Relaxed structures: Ir

The amount of Re in Ir was varied, by putting it in place of one Ir atom in cells of 54, 27 and 16 atoms. In each cell the atoms and the lattice relaxed.

Ir (Fm-3m), relaxed in BLYP (Quantum ESPRESSO):
{"group": "Fm-3m", "cell": {"a": 3.934}, "sites": [["Ir", "4a", 0, 0, 0]]}

Re substituting for Ir in Ir (Fm-3m), 1.85% Re, relaxed in r2SCAN (our DFT code):
{"group": "P4/mmm", "cell": {"a": 8.151, "c": 11.542}, "sites": [["Ir", "1d", 0.5, 0.5, 0.5], ["Ir", "2g", 0, 0, 0.3341], ["Ir", "2h", 0.5, 0.5, 0.1662], ["Ir", "4j", 0.3339, 0.3339, 0], ["Ir", "4k", 0.1664, 0.1664, 0.5], ["Ir", "4l", 0, 0.3292, 0], ["Ir", "4o", 0.166, 0.5, 0.5], ["Ir", "8r", 0.1655, 0.1655, 0.1655], ["Ir", "8r", 0.3343, 0.3343, 0.3344], ["Ir", "8s", 0, 0.3334, 0.3329], ["Ir", "8t", 0.1662, 0.5, 0.1667], ["Re", "1a", 0, 0, 0]]}

Re substituting for Ir in Ir (Fm-3m), 1.85% Re, relaxed in PBEsol (our DFT code):
{"group": "P4/mmm", "cell": {"a": 8.122, "c": 11.501}, "sites": [["Ir", "1d", 0.5, 0.5, 0.5], ["Ir", "2g", 0, 0, 0.334], ["Ir", "2h", 0.5, 0.5, 0.1663], ["Ir", "4j", 0.3339, 0.3339, 0], ["Ir", "4k", 0.1664, 0.1664, 0.5], ["Ir", "4l", 0, 0.3296, 0], ["Ir", "4o", 0.1661, 0.5, 0.5], ["Ir", "8r", 0.1656, 0.1656, 0.1656], ["Ir", "8r", 0.3342, 0.3342, 0.3343], ["Ir", "8s", 0, 0.3334, 0.3329], ["Ir", "8t", 0.1663, 0.5, 0.1667], ["Re", "1a", 0, 0, 0]]}

Re substituting for Ir in Ir (Fm-3m), 1.85% Re, relaxed in HSE06 (our DFT code):
{"group": "P4/mmm", "cell": {"a": 8.11, "c": 11.478}, "sites": [["Ir", "1d", 0.5, 0.5, 0.5], ["Ir", "2g", 0, 0, 0.3342], ["Ir", "2h", 0.5, 0.5, 0.166], ["Ir", "4j", 0.3339, 0.3339, 0], ["Ir", "4k", 0.166, 0.166, 0.5], ["Ir", "4l", 0, 0.3286, 0], ["Ir", "4o", 0.1658, 0.5, 0.5], ["Ir", "8r", 0.1653, 0.1653, 0.1652], ["Ir", "8r", 0.3346, 0.3346, 0.3348], ["Ir", "8s", 0, 0.3338, 0.3327], ["Ir", "8t", 0.1661, 0.5, 0.1668], ["Re", "1a", 0, 0, 0]]}

Re substituting for Ir in Ir (Fm-3m), 3.7% Re, relaxed in r2SCAN (our DFT code):
{"group": "Fm-3m", "cell": {"a": 11.533}, "sites": [["Ir", "24e", 0, 0, 0.3341], ["Ir", "32f", 0.167, 0.167, 0.333], ["Ir", "48h", 0, 0.1648, 0.1648], ["Re", "4a", 0, 0, 0]]}

Re substituting for Ir in Ir (Fm-3m), 3.7% Re, relaxed in PBEsol (our DFT code):
{"group": "Fm-3m", "cell": {"a": 11.492}, "sites": [["Ir", "24e", 0, 0, 0.334], ["Ir", "32f", 0.1669, 0.1669, 0.3331], ["Ir", "48h", 0, 0.165, 0.165], ["Re", "4a", 0, 0, 0]]}

Re substituting for Ir in Ir (Fm-3m), 3.7% Re, relaxed in HSE06 (our DFT code):
{"group": "Fm-3m", "cell": {"a": 11.473}, "sites": [["Ir", "24e", 0, 0, 0.3344], ["Ir", "32f", 0.1671, 0.1671, 0.3329], ["Ir", "48h", 0, 0.1645, 0.1645], ["Re", "4a", 0, 0, 0]]}

Re substituting for Ir in Ir (Fm-3m), 6.25% Re, relaxed in r2SCAN (our DFT code):
{"group": "Im-3m", "cell": {"a": 7.691}, "sites": [["Ir", "6b", 0, 0, 0.5], ["Ir", "24h", 0, 0.2487, 0.2487], ["Re", "2a", 0, 0, 0]]}

Re substituting for Ir in Ir (Fm-3m), 6.25% Re, relaxed in PBEsol (our DFT code):
{"group": "Im-3m", "cell": {"a": 7.663}, "sites": [["Ir", "6b", 0, 0, 0.5], ["Ir", "24h", 0, 0.2488, 0.2488], ["Re", "2a", 0, 0, 0]]}

Re substituting for Ir in Ir (Fm-3m), 6.25% Re, relaxed in BLYP (Quantum ESPRESSO):
{"group": "Im-3m", "cell": {"a": 7.868}, "sites": [["Ir", "6b", 0, 0, 0.5], ["Ir", "24h", 0, 0.2483, 0.2483], ["Re", "2a", 0, 0, 0]]}

Re substituting for Ir in Ir (Fm-3m), 6.25% Re, relaxed in SCAN (VASP):
{"group": "Im-3m", "cell": {"a": 7.582}, "sites": [["Ir", "6b", 0, 0, 0.5], ["Ir", "24h", 0, 0.249, 0.249], ["Re", "2a", 0, 0, 0]]}

Re substituting for Ir in Ir (Fm-3m), 6.25% Re, relaxed in HSE06 (our DFT code):
{"group": "Im-3m", "cell": {"a": 7.651}, "sites": [["Ir", "6b", 0, 0, 0.5], ["Ir", "24h", 0, 0.2486, 0.2486], ["Re", "2a", 0, 0, 0]]}
